Relaxed structures: C10H22

Hydrostatic pressure was applied to C10H22. The atoms and the lattice relaxed at each pressure.

C10H22 (P-1), relaxed in HSE06+D3 (VASP):
{"group": "P-1", "cell": {"a": 4.07, "b": 4.565, "c": 13.38, "alpha": 86.21, "beta": 81.34, "gamma": 75.62}, "sites": [["C", "2i", 0.1867, 0.7495, 0.0951], ["C", "2i", 0.299, 0.5266, 0.1799], ["C", "2i", 0.3219, 0.6789, 0.2753], ["C", "2i", 0.4244, 0.4579, 0.3616], ["C", "2i", 0.4502, 0.6104, 0.4567], ["H", "2i", 0.0647, 0.1012, 0.8818], ["H", "2i", 0.074, 0.8336, 0.3], ["H", "2i", 0.1211, 0.3797, 0.1978], ["H", "2i", 0.1694, 0.6346, 0.0279], ["H", "2i", 0.2042, 0.7681, 0.4813], ["H", "2i", 0.24, 0.3169, 0.3795], ["H", "2i", 0.329, 0.6985, 0.6633], ["H", "2i", 0.364, 0.2499, 0.561], ["H", "2i", 0.3658, 0.8929, 0.073], ["H", "2i", 0.4516, 0.6237, 0.846], ["H", "2i", 0.4955, 0.1783, 0.7421]]}

C10H22 (P-1), relaxed in rVV10 (our DFT code):
{"group": "P-1", "cell": {"a": 3.989, "b": 4.537, "c": 13.366, "alpha": 89.45, "beta": 82.23, "gamma": 75.77}, "sites": [["C", "2i", 0.0928, 0.3884, 0.4565], ["C", "2i", 0.2143, 0.5439, 0.3609], ["C", "2i", 0.2798, 0.7509, 0.9065], ["C", "2i", 0.403, 0.3204, 0.2743], ["C", "2i", 0.4771, 0.5246, 0.8217], ["H", "2i", 0.0135, 0.2969, 0.6646], ["H", "2i", 0.0457, 0.9027, 0.8826], ["H", "2i", 0.0822, 0.7517, 0.5617], ["H", "2i", 0.1949, 0.6348, 0.9743], ["H", "2i", 0.231, 0.1774, 0.2563], ["H", "2i", 0.2934, 0.6284, 0.1517], ["H", "2i", 0.3107, 0.3772, 0.8031], ["H", "2i", 0.3203, 0.2278, 0.4816], ["H", "2i", 0.3681, 0.8375, 0.7003], ["H", "2i", 0.3875, 0.6854, 0.3793], ["H", "2i", 0.4437, 0.895, 0.9287]]}

C10H22 (P-1), relaxed in r2SCAN+D3(BJ) (our DFT code):
{"group": "P-1", "cell": {"a": 4.022, "b": 4.544, "c": 13.338, "alpha": 89.66, "beta": 81.63, "gamma": 76.0}, "sites": [["C", "2i", 0.0924, 0.3891, 0.4565], ["C", "2i", 0.2148, 0.5431, 0.3614], ["C", "2i", 0.2816, 0.75, 0.9057], ["C", "2i", 0.4023, 0.3211, 0.2747], ["C", "2i", 0.4775, 0.5252, 0.8208], ["H", "2i", 0.0085, 0.2997, 0.6637], ["H", "2i", 0.0502, 0.8977, 0.8825], ["H", "2i", 0.0797, 0.7501, 0.5616], ["H", "2i", 0.1993, 0.6357, 0.9736], ["H", "2i", 0.2331, 0.1788, 0.2569], ["H", "2i", 0.297, 0.6257, 0.1533], ["H", "2i", 0.314, 0.3786, 0.8023], ["H", "2i", 0.3154, 0.2306, 0.4812], ["H", "2i", 0.3731, 0.8347, 0.7004], ["H", "2i", 0.3854, 0.6837, 0.3796], ["H", "2i", 0.4418, 0.8955, 0.9268]]}

C10H22 (P-1), at 0.5 GPa, relaxed in HSE06+D3 (VASP):
{"group": "P-1", "cell": {"a": 3.999, "b": 4.481, "c": 13.28, "alpha": 89.5, "beta": 81.81, "gamma": 75.73}, "sites": [["C", "2i", 0.0934, 0.388, 0.4565], ["C", "2i", 0.2148, 0.5441, 0.3612], ["C", "2i", 0.2792, 0.7494, 0.9062], ["C", "2i", 0.4045, 0.3201, 0.2746], ["C", "2i", 0.4784, 0.5236, 0.8212], ["H", "2i", 0.0106, 0.2963, 0.6641], ["H", "2i", 0.0461, 0.9001, 0.8826], ["H", "2i", 0.0783, 0.7537, 0.5617], ["H", "2i", 0.1955, 0.6315, 0.9737], ["H", "2i", 0.2369, 0.1738, 0.2569], ["H", "2i", 0.2933, 0.6283, 0.1524], ["H", "2i", 0.3166, 0.3731, 0.8028], ["H", "2i", 0.3184, 0.227, 0.4816], ["H", "2i", 0.3676, 0.8368, 0.7004], ["H", "2i", 0.3848, 0.6872, 0.3797], ["H", "2i", 0.4381, 0.8964, 0.9287]]}

C10H22 (P-1), at 0.5 GPa, relaxed in rVV10 (our DFT code):
{"group": "P-1", "cell": {"a": 3.928, "b": 4.446, "c": 13.28, "alpha": 89.72, "beta": 82.55, "gamma": 76.34}, "sites": [["C", "2i", 0.0943, 0.3869, 0.4563], ["C", "2i", 0.216, 0.5463, 0.3605], ["C", "2i", 0.2743, 0.7511, 0.9081], ["C", "2i", 0.4072, 0.3197, 0.2735], ["C", "2i", 0.4743, 0.5216, 0.823], ["H", "2i", 0.0152, 0.2942, 0.6654], ["H", "2i", 0.0344, 0.9002, 0.8842], ["H", "2i", 0.0818, 0.7588, 0.5623], ["H", "2i", 0.1932, 0.6327, 0.9766], ["H", "2i", 0.2342, 0.1707, 0.2554], ["H", "2i", 0.2919, 0.6306, 0.1502], ["H", "2i", 0.3073, 0.3679, 0.8044], ["H", "2i", 0.3251, 0.226, 0.4818], ["H", "2i", 0.3599, 0.8378, 0.7009], ["H", "2i", 0.3905, 0.6933, 0.3792], ["H", "2i", 0.4379, 0.9033, 0.9297]]}

C10H22 (P-1), at 0.5 GPa, relaxed in r2SCAN+D3(BJ) (our DFT code):
{"group": "P-1", "cell": {"a": 3.945, "b": 4.441, "c": 13.236, "alpha": 89.96, "beta": 82.19, "gamma": 76.57}, "sites": [["C", "2i", 0.0926, 0.3871, 0.4563], ["C", "2i", 0.2176, 0.545, 0.3611], ["C", "2i", 0.2764, 0.7508, 0.9072], ["C", "2i", 0.4058, 0.3193, 0.2739], ["C", "2i", 0.4743, 0.5226, 0.8218], ["H", "2i", 0.0086, 0.295, 0.6644], ["H", "2i", 0.0389, 0.8975, 0.884], ["H", "2i", 0.0839, 0.7553, 0.5626], ["H", "2i", 0.197, 0.6336, 0.9757], ["H", "2i", 0.2332, 0.1723, 0.2557], ["H", "2i", 0.2956, 0.629, 0.1519], ["H", "2i", 0.3086, 0.3704, 0.8029], ["H", "2i", 0.3183, 0.2255, 0.4814], ["H", "2i", 0.3655, 0.8382, 0.7009], ["H", "2i", 0.3921, 0.6891, 0.3801], ["H", "2i", 0.438, 0.9034, 0.9281]]}

C10H22 (P-1), at 1 GPa, relaxed in HSE06+D3 (VASP):
{"group": "P-1", "cell": {"a": 3.941, "b": 4.413, "c": 13.197, "alpha": 89.48, "beta": 82.13, "gamma": 76.07}, "sites": [["C", "2i", 0.0941, 0.3869, 0.4564], ["C", "2i", 0.2155, 0.5462, 0.3607], ["C", "2i", 0.2765, 0.7496, 0.9076], ["C", "2i", 0.406, 0.3199, 0.2739], ["C", "2i", 0.4761, 0.5211, 0.8224], ["H", "2i", 0.0131, 0.2931, 0.665], ["H", "2i", 0.0404, 0.9015, 0.8837], ["H", "2i", 0.0795, 0.7583, 0.5619], ["H", "2i", 0.1925, 0.6301, 0.9756], ["H", "2i", 0.2355, 0.171, 0.256], ["H", "2i", 0.2926, 0.6322, 0.1509], ["H", "2i", 0.3114, 0.3679, 0.804], ["H", "2i", 0.3224, 0.2251, 0.4818], ["H", "2i", 0.3633, 0.8385, 0.7007], ["H", "2i", 0.3878, 0.6925, 0.3792], ["H", "2i", 0.4385, 0.8994, 0.9299]]}

C10H22 (P-1), at 1 GPa, relaxed in rVV10 (our DFT code):
{"group": "P-1", "cell": {"a": 3.881, "b": 4.38, "c": 13.21, "alpha": 89.8, "beta": 82.93, "gamma": 76.56}, "sites": [["C", "2i", 0.0932, 0.3856, 0.4561], ["C", "2i", 0.2184, 0.5476, 0.3604], ["C", "2i", 0.2718, 0.752, 0.909], ["C", "2i", 0.408, 0.3185, 0.2729], ["C", "2i", 0.4718, 0.52, 0.8236], ["H", "2i", 0.0135, 0.2884, 0.6657], ["H", "2i", 0.0291, 0.9029, 0.885], ["H", "2i", 0.0879, 0.7594, 0.5632], ["H", "2i", 0.1909, 0.6316, 0.9777], ["H", "2i", 0.231, 0.1688, 0.2543], ["H", "2i", 0.2924, 0.635, 0.1493], ["H", "2i", 0.3017, 0.3647, 0.8045], ["H", "2i", 0.3246, 0.2199, 0.4817], ["H", "2i", 0.3575, 0.8428, 0.7014], ["H", "2i", 0.3976, 0.6943, 0.3798], ["H", "2i", 0.4379, 0.9066, 0.9308]]}

C10H22 (P-1), at 1 GPa, relaxed in r2SCAN+D3(BJ) (our DFT code):
{"group": "P-1", "cell": {"a": 3.887, "b": 4.369, "c": 13.153, "alpha": 90.11, "beta": 97.35, "gamma": 103.1}, "sites": [["C", "2i", 0.0926, 0.6141, 0.544], ["C", "2i", 0.2185, 0.4529, 0.6393], ["C", "2i", 0.2741, 0.2486, 0.0915], ["C", "2i", 0.4066, 0.6813, 0.7269], ["C", "2i", 0.4726, 0.4797, 0.1771], ["H", "2i", 0.0104, 0.7094, 0.335], ["H", "2i", 0.0332, 0.1009, 0.1151], ["H", "2i", 0.0871, 0.2411, 0.4367], ["H", "2i", 0.195, 0.3676, 0.0227], ["H", "2i", 0.2307, 0.8305, 0.7455], ["H", "2i", 0.2945, 0.3668, 0.8495], ["H", "2i", 0.3039, 0.6346, 0.1965], ["H", "2i", 0.321, 0.778, 0.5186], ["H", "2i", 0.362, 0.1589, 0.2985], ["H", "2i", 0.3963, 0.3065, 0.6197], ["H", "2i", 0.4382, 0.0926, 0.0705]]}

C10H22 (P-1), at 1.5 GPa, relaxed in HSE06+D3 (VASP):
{"group": "P-1", "cell": {"a": 3.887, "b": 4.359, "c": 13.141, "alpha": 89.88, "beta": 82.48, "gamma": 76.33}, "sites": [["C", "2i", 0.0952, 0.3862, 0.4562], ["C", "2i", 0.2149, 0.5484, 0.3605], ["C", "2i", 0.2739, 0.7489, 0.9087], ["C", "2i", 0.4082, 0.3204, 0.2731], ["C", "2i", 0.4767, 0.5182, 0.8233], ["H", "2i", 0.018, 0.2917, 0.6652], ["H", "2i", 0.0306, 0.896, 0.8852], ["H", "2i", 0.0794, 0.7628, 0.5625], ["H", "2i", 0.1962, 0.6284, 0.9775], ["H", "2i", 0.2373, 0.1671, 0.2552], ["H", "2i", 0.2873, 0.6335, 0.1501], ["H", "2i", 0.3121, 0.36, 0.8048], ["H", "2i", 0.3276, 0.2244, 0.4814], ["H", "2i", 0.3565, 0.8368, 0.7015], ["H", "2i", 0.3873, 0.6991, 0.3794], ["H", "2i", 0.4343, 0.9063, 0.9301]]}

C10H22 (P-1), at 1.5 GPa, relaxed in rVV10 (our DFT code):
{"group": "P-1", "cell": {"a": 3.842, "b": 4.327, "c": 13.147, "alpha": 89.86, "beta": 83.24, "gamma": 76.89}, "sites": [["C", "2i", 0.093, 0.3849, 0.4559], ["C", "2i", 0.2202, 0.5497, 0.3602], ["C", "2i", 0.2705, 0.7519, 0.9099], ["C", "2i", 0.409, 0.3189, 0.2724], ["C", "2i", 0.4703, 0.5175, 0.8243], ["H", "2i", 0.0127, 0.2841, 0.6661], ["H", "2i", 0.0245, 0.9019, 0.8857], ["H", "2i", 0.0908, 0.7612, 0.564], ["H", "2i", 0.1919, 0.6307, 0.9792], ["H", "2i", 0.2291, 0.1676, 0.2537], ["H", "2i", 0.292, 0.6383, 0.1483], ["H", "2i", 0.2979, 0.3601, 0.8052], ["H", "2i", 0.3255, 0.217, 0.4818], ["H", "2i", 0.355, 0.8441, 0.7017], ["H", "2i", 0.4024, 0.6973, 0.3801], ["H", "2i", 0.4378, 0.9106, 0.931]]}

C10H22 (P-1), at 1.5 GPa, relaxed in r2SCAN+D3(BJ) (our DFT code):
{"group": "P-1", "cell": {"a": 3.837, "b": 4.314, "c": 13.112, "alpha": 90.39, "beta": 97.02, "gamma": 102.96}, "sites": [["C", "2i", 0.0943, 0.615, 0.5441], ["C", "2i", 0.2163, 0.4504, 0.6395], ["C", "2i", 0.272, 0.2498, 0.0906], ["C", "2i", 0.4087, 0.6807, 0.7274], ["C", "2i", 0.4745, 0.4832, 0.1764], ["H", "2i", 0.018, 0.7102, 0.3348], ["H", "2i", 0.0271, 0.1029, 0.1144], ["H", "2i", 0.0846, 0.2348, 0.4365], ["H", "2i", 0.194, 0.3704, 0.0218], ["H", "2i", 0.2342, 0.8361, 0.746], ["H", "2i", 0.2874, 0.3651, 0.8502], ["H", "2i", 0.3066, 0.6435, 0.1957], ["H", "2i", 0.3282, 0.7776, 0.5189], ["H", "2i", 0.3544, 0.1614, 0.2979], ["H", "2i", 0.3931, 0.2983, 0.62], ["H", "2i", 0.4361, 0.0896, 0.0692]]}

C10H22 (P-1), at 2 GPa, relaxed in HSE06+D3 (VASP):
{"group": "P-1", "cell": {"a": 3.843, "b": 4.314, "c": 13.075, "alpha": 89.87, "beta": 82.83, "gamma": 76.7}, "sites": [["C", "2i", 0.0956, 0.3851, 0.4562], ["C", "2i", 0.2155, 0.5489, 0.3601], ["C", "2i", 0.2722, 0.7517, 0.9093], ["C", "2i", 0.4093, 0.3188, 0.2729], ["C", "2i", 0.4748, 0.5188, 0.8241], ["H", "2i", 0.0195, 0.2911, 0.6661], ["H", "2i", 0.0269, 0.8991, 0.8853], ["H", "2i", 0.0807, 0.7666, 0.5625], ["H", "2i", 0.1948, 0.6303, 0.9785], ["H", "2i", 0.2367, 0.1628, 0.2549], ["H", "2i", 0.2871, 0.6334, 0.1489], ["H", "2i", 0.3077, 0.3587, 0.8055], ["H", "2i", 0.3305, 0.2238, 0.482], ["H", "2i", 0.3536, 0.839, 0.7013], ["H", "2i", 0.3899, 0.7023, 0.3789], ["H", "2i", 0.4345, 0.9123, 0.9303]]}

C10H22 (P-1), at 2 GPa, relaxed in rVV10 (our DFT code):
{"group": "P-1", "cell": {"a": 3.806, "b": 4.282, "c": 13.103, "alpha": 90.01, "beta": 96.48, "gamma": 102.47}, "sites": [["C", "2i", 0.0953, 0.6167, 0.5437], ["C", "2i", 0.2172, 0.4513, 0.6405], ["C", "2i", 0.2694, 0.2445, 0.0899], ["C", "2i", 0.41, 0.6846, 0.7276], ["C", "2i", 0.4715, 0.4803, 0.1751], ["H", "2i", 0.0203, 0.709, 0.3326], ["H", "2i", 0.0224, 0.0957, 0.1148], ["H", "2i", 0.0853, 0.2281, 0.4374], ["H", "2i", 0.1891, 0.3665, 0.0204], ["H", "2i", 0.232, 0.8429, 0.746], ["H", "2i", 0.288, 0.3673, 0.8528], ["H", "2i", 0.2998, 0.6435, 0.194], ["H", "2i", 0.3326, 0.7782, 0.5171], ["H", "2i", 0.3508, 0.1569, 0.2991], ["H", "2i", 0.3965, 0.2949, 0.6215], ["H", "2i", 0.4376, 0.0823, 0.0684]]}

C10H22 (P-1), at 2 GPa, relaxed in r2SCAN+D3(BJ) (our DFT code):
{"group": "P-1", "cell": {"a": 3.796, "b": 4.267, "c": 13.053, "alpha": 90.46, "beta": 96.58, "gamma": 102.45}, "sites": [["C", "2i", 0.0953, 0.6161, 0.5439], ["C", "2i", 0.2157, 0.4503, 0.64], ["C", "2i", 0.2711, 0.2467, 0.0904], ["C", "2i", 0.4085, 0.6828, 0.7275], ["C", "2i", 0.4739, 0.4822, 0.1759], ["H", "2i", 0.0213, 0.7088, 0.3338], ["H", "2i", 0.0246, 0.1002, 0.1148], ["H", "2i", 0.0838, 0.2286, 0.4369], ["H", "2i", 0.1924, 0.3676, 0.0211], ["H", "2i", 0.2322, 0.8413, 0.7462], ["H", "2i", 0.2862, 0.3666, 0.8514], ["H", "2i", 0.3042, 0.6455, 0.1953], ["H", "2i", 0.3321, 0.7764, 0.518], ["H", "2i", 0.3529, 0.1599, 0.2986], ["H", "2i", 0.3933, 0.2938, 0.6207], ["H", "2i", 0.4372, 0.0834, 0.0691]]}
